Computed properties of Mg2HfZrO6 (R3)

Mg2HfZrO6 was built from MgTiO3 (I4/mcm; itself made from SrTiO3 by substitution) by relaxing it anew from a structure of space group R-3, then replacing Ti by Hf, then replacing 50% of the Hf by Zr in an ordered pattern.

Method
PBE: plane-wave DFT (VASP), gave the structure
HSEsol: hybrid DFT (VASP), at the PBE geometry
MACE-MPA-0: machine-learned potential, relaxed for itself

Computing times, on virtual CPUs of a shared server
Method | k-points | One run
PBE (VASP) | 6×6×6 | not given
r2SCAN (GPAW) | 6×6×6 | 8.8 min on 6 CPUs
HSEsol (VASP) | 3×3×3 | not given
MACE-MPA-0 | n/a | under 1 s on 1 CPU
One run is the wall time to compute the 10-atom cell from scratch, at fixed geometry with those k-points, plus any analysis of its bands, orbitals and charges, which differs between methods.

In PBE, the conduction edge lies off the points of symmetry and was only roughly located, which at times puts the electron mass 10% or more off.

Structure
The crystal is trigonal (R3). Its primitive cell in extended XYZ format, in Å:
10
Lattice="2.676 1.545 4.7465 -2.676 1.545 4.7465 0 -3.09 4.7465" pbc="T T T"
O 0.81 -1.712 8.278
O 1.077 1.558 8.278
O -1.888 0.154 8.278
O -0.842 1.714 5.946
O 1.905 -0.128 5.946
O -1.063 -1.586 5.946
Mg 0 0 9.195
Mg 0 0 5.067
Zr 0 0 12.217
Hf 0 0 2.048

Hf has 6 O at 2.03 to 2.18 Å; Mg has 6 O at 2.10 to 2.22 Å; Zr has 6 O at 2.04 to 2.22 Å.

Stability
At 0 K, PBE finds no imaginary vibration at the zone centre.

Properties
Band gap (eV): PBE gives 4.76, HSEsol gives 6.36
Formation energy (eV/atom): PBE gives −3.157, MACE-MPA-0 gives −3.268
Volume per atom (Å³): PBE gives 11.77, MACE-MPA-0 gives 11.94
Mean static permittivity: PBE gives 15.7
Bulk modulus (GPa): PBE gives 147, MACE-MPA-0 gives 141
Harmonic-mean electron mass (m_e): PBE gives 2.259

In PBE the gap is nearly direct; the valence edge is mainly O p; the conduction edge is mainly Zr d and Hf d.